Relaxed structures: Mg2Pb2SnS5

Films of Mg2Pb2SnS5 with (11-20) faces were cut to different thicknesses. Each has the bulk's composition, and bare surfaces. Indices refer to the conventional cell of the ordered crystal (R-3m). The in-plane lattice was held at the bulk's, and all atoms relaxed.

The (11-20) surface of Mg2Pb2SnS5 (R-3m), 3.9 Å film, relaxed in PBEsol:
20
Lattice="16.581 -0.0002 0 -0.9298 6.7426 0 0 0 14.9741" pbc="T T F"
Sn 8.291 0 6.459
Pb 11.313 2.401 6.452
Pb 4.337 4.341 6.452
S 3.221 0.084 6.587
S -0.465 3.371 6.594
S 12.43 6.658 6.587
S 6.366 2.234 6.745
S 9.284 4.508 6.746
Mg 1.398 1.722 7.305
Mg 14.252 5.02 7.306
Mg 14.717 1.648 7.669
Mg 0.933 5.093 7.668
S 9.749 1.137 8.229
S 5.901 5.605 8.228
S 0 0 8.38
S 12.895 3.287 8.387
S 2.756 3.455 8.387
Pb 4.802 0.969 8.522
Sn 7.825 3.371 8.515
Pb 10.848 5.772 8.523

The (11-20) surface of Mg2Pb2SnS5 (R-3m), 5.9 Å film, relaxed in PBEsol:
30
Lattice="16.581 -0.0002 0 -0.9298 6.7426 0 0 0 16.9389" pbc="T T F"
S 1.667 6.643 6.147
Pb 4.846 4.346 6.196
S 6.558 2.448 6.422
Sn 7.729 6.457 6.387
Pb 11.571 2.192 6.585
Mg 0.979 1.594 6.681
S 15.936 3.428 6.699
S 9.368 4.613 6.876
S 13.544 0.357 6.95
Mg 14.195 5.12 7.134
Pb 4.531 0.818 7.863
Mg 0.909 4.998 8.034
S 2.887 3.154 8.226
S 0 -0.001 8.469
S 9.597 1.226 8.464
Sn 7.825 3.371 8.469
S 6.053 5.515 8.475
S 12.763 3.587 8.713
Mg 14.741 1.743 8.904
Pb 11.119 5.924 9.076
Mg 1.455 1.621 9.805
S 2.106 6.384 9.989
S 6.282 2.128 10.062
S -0.286 3.313 10.24
Mg 14.671 5.147 10.257
Pb 4.079 4.549 10.354
S 9.092 4.293 10.517
Sn 7.921 0.285 10.552
Pb 10.805 2.395 10.743
S 13.983 0.098 10.792

The (11-20) surface of Mg2Pb2SnS5 (R-3m), 7.9 Å film, relaxed in PBEsol:
40
Lattice="16.581 -0.0002 0 -0.9298 6.7426 0 0 0 18.9037" pbc="T T F"
Pb 11.078 2.143 5.731
S 12.669 6.281 5.871
S 9.215 4.099 6.222
Sn 7.094 6.432 6.228
S -0.251 2.913 6.631
Pb 4.129 3.961 6.627
S 6.314 1.78 6.666
Mg 14.356 4.657 6.729
S 2.201 6.115 7.194
Mg 14.619 1.225 7.292
Mg 1.403 1.177 7.521
S 12.851 2.952 7.557
S 9.891 0.732 7.688
Pb 10.962 5.479 7.812
Sn 7.923 3.052 8.224
S 6.025 5.093 8.175
Mg 0.766 4.424 8.31
S 15.361 6.289 8.327
S 2.864 2.784 8.691
Pb 4.901 0.684 8.812
Pb 11.214 2.686 10.092
S 13.251 0.585 10.212
S -0.175 3.823 10.577
Mg 14.419 5.689 10.593
Sn 8.192 0.318 10.679
S 9.16 5.019 10.729
Pb 4.223 4.633 11.091
S 6.224 2.638 11.216
S 3.264 0.418 11.347
Mg 14.712 2.192 11.382
Mg 1.497 2.145 11.612
S 12.985 3.997 11.709
S 9.801 1.589 12.238
Mg 0.829 5.455 12.174
S 16.366 0.457 12.272
Pb 11.057 6.151 12.277
Sn 8.092 3.68 12.676
S 5.97 6.013 12.681
S 2.516 3.832 13.033
Pb 5.038 1.226 13.173
